Computed properties of Ti3Nb2CN4 (C2/m)

The starting structure is that of TiN (Fm-3m), with 1/5 of the N replaced by C and 2/5 of the Ti replaced by Nb in one ordered arrangement.

Method
Structure relaxed by r2SCAN in the program VASP. Relaxed separately: the machine-learned potential SevenNet-l3i5.

Computing times, on virtual CPUs of a shared Intel Xeon server
Method | k-points | One run
r2SCAN (VASP) | 10×10×10 | 4.8 min on 12 CPUs
SCAN (VASP) | 10×10×10 | 8.8 min on 6 CPUs
SevenNet-l3i5 | n/a | under 1 s on 1 CPU
One run is the wall time to compute the 10-atom cell from scratch, at fixed geometry with those k-points, plus any analysis of its bands, orbitals and charges, which differs between methods.

The formation energy's elemental references include diamond-cubic C. The density of states is a broadened average over interpolated bands, and can be 20% or more from the value at the Fermi level itself.

Structure
{"space_group": "C2/m (No. 12)", "abc_angstrom": [10.196, 3.05, 7.505], "angles": [90, 119.6, 90], "sites": [["C", "2d", 0, 0.5, 0.5], ["N", "4i", 0.6969, 0, 0.3019], ["N", "4i", 0.0912, 0, 0.9004], ["Ti", "4i", 0.0988, 0, 0.4024], ["Ti", "2b", 0, 0.5, 0], ["Nb", "4i", 0.3067, 0, 0.2064]]}

Properties
Formation energy (eV/atom): r2SCAN gives −1.532, SevenNet-l3i5 gives −1.328
Bulk modulus (GPa): SevenNet-l3i5 gives 278
Density of states within 0.4 eV of E_F (states/eV per atom): r2SCAN gives 0.39

Stability
At 0 K, SevenNet-l3i5 finds no imaginary vibration in a supercell of 40 atoms.